Crystal record: Zn3Pb5Se4Te4 (Cm)

This crystal was built from Zn2SeTe (Cm; itself made from CdTe by substitution) by replacing 62.5% of the Zn by Hg in an ordered pattern, then rearranging the Hg and Zn atoms into a pattern of space group P1, then replacing Hg by Pb.

We optimised the atoms and lattice with plane-wave r2SCAN in VASP, keeping the symmetry. We then ran the hybrid HSE06 (VASP) on the result. For comparison we relaxed it with PBEsol (VASP).

Computing times, on virtual CPUs of a shared Intel Xeon server
Method | k-points | One run
r2SCAN (VASP) | 3×3×3 | 6.1 min on 6 CPUs
PBEsol (VASP) | 3×3×3 | 3.9 min on 2 CPUs
TPSS (VASP) | 3×3×3 | 7 min on 6 CPUs
HSE06 (VASP) | 2×2×2 | 4.2 min on 16 CPUs
HSE12 (VASP) | 2×2×2 | 4.5 min on 16 CPUs
One run is the wall time to compute the 16-atom cell from scratch, at fixed geometry with those k-points, plus any analysis of its bands, orbitals and charges, which differs between methods.

The cell's proportions changed by 44% as it relaxed. A machine-learned potential finds that this structure, once disturbed, distorts and gains at least 23 meV per atom. Spin-orbit coupling is left out of the properties listed below, though the crystal holds Pb and Te. Optical values are for the mean permittivity over polarisations, from direct transitions, broadened by 0.1 eV or more, and lack excitons, local fields and phonons. They have a k-mesh of their own (4×4×4), which can leave them a few per cent off. For HSE06 they come from the transitions of r2SCAN, all moved by the difference between the direct gaps, which can jump by a few tenths of an eV where that gap changes its k-point or its bands. The onset of absorption is not the band gap. In tests on known crystals, it was typically 23% too low in PBEsol and 8% too low in r2SCAN, but 9% too high with the hybrid HSE06.

Property | r2SCAN | HSE06 | PBEsol
Band gap (eV) | 0.96 | 1.19 | 0.71
Formation energy (eV/atom) | −0.471 | n/a | −0.304
Volume per atom (Å³) | 34.84 | n/a | 33.13
Onset of strong absorption (10 per μm), in eV | 1.98 | 2.20 | 1.58

In r2SCAN the gap is indirect; the valence edge is mainly Te p. TM in the program VASP has no result, as its relaxation didn't settle in 14 steps.

At 0 K, the machine-learned potential PET-OMat-S finds it unstable, with imaginary vibration at the zone centre (down to 30i cm⁻¹).

Monoclinic, Cm (No. 8), with a = 19.685 Å, b = 8.532 Å, c = 6.657 Å, β = 94.3°
Pb 4b (0.1599, 0.203, 0.042), 2a (0.4376, 0, 0.008), 4b (0.3426, 0.245, 0.520)
Zn 2a (0.9091, 0, 0.975), 2a (0.0583, 0, 0.531), 2a (0.5764, 0, 0.542)
Se 4b (0.1245, 0.239, 0.631), 2a (0.4440, 0, 0.561), 2a (0.9316, 0, 0.610)
Te 4b (0.3314, 0.259, 0.049), 2a (0.0337, 0, 0.137), 2a (0.5960, 0, 0.151)